Relaxed structures: CaNi2P2

Films of CaNi2P2 with (100) faces were cut to different thicknesses. Each has the bulk's composition, and bare surfaces. Indices refer to the conventional cell of the ordered crystal (I4/mmm). The in-plane lattice was held at the bulk's, and all atoms relaxed.

The (100) surface of CaNi2P2 (I4/mmm), 3.9 Å film, relaxed in PBEsol (VASP):
10
Lattice="3.8649 0 0 0 9.2576 0 0 0 14.9325" pbc="T T F"
P 1.932 1.155 6.424
Ca 1.932 4.629 6.425
P 1.932 8.102 6.424
Ni 0 2.098 6.758
Ni 0 7.16 6.758
Ni 1.932 2.531 8.175
Ni 1.932 6.726 8.175
Ca 0 0 8.508
P 0 3.474 8.508
P 0 5.784 8.508

The (100) surface of CaNi2P2 (I4/mmm), 5.8 Å film, relaxed in PBEsol (VASP):
15
Lattice="3.8649 0 0 0 9.2576 0 0 0 16.8649" pbc="T T F"
P 1.932 1.138 6.392
P 1.932 8.12 6.392
Ca 1.932 4.629 6.466
Ni 0 2.13 6.714
Ni 0 7.128 6.714
Ca 0 0 8.432
Ni 1.932 2.325 8.432
P 0 3.464 8.432
P 0 5.793 8.432
Ni 1.932 6.933 8.432
Ni 0 2.13 10.151
Ni 0 7.128 10.151
Ca 1.932 4.629 10.399
P 1.932 1.138 10.473
P 1.932 8.12 10.473

The (100) surface of CaNi2P2 (I4/mmm), 7.7 Å film, relaxed in PBEsol (VASP):
20
Lattice="3.8649 0 0 0 9.2576 0 0 0 18.7974" pbc="T T F"
P 1.932 1.133 6.407
P 1.932 8.125 6.407
Ca 1.932 4.629 6.462
Ni 0 2.119 6.713
Ni 0 7.138 6.713
Ni 1.932 2.311 8.409
P 0 3.47 8.407
P 0 5.788 8.407
Ni 1.932 6.946 8.409
Ca 0 0 8.482
Ca 1.932 4.629 10.315
P 1.932 1.159 10.391
Ni 0 2.317 10.389
Ni 0 6.94 10.389
P 1.932 8.099 10.391
Ni 1.932 2.509 12.085
Ni 1.932 6.748 12.085
Ca 0 0 12.335
P 0 3.496 12.391
P 0 5.762 12.391
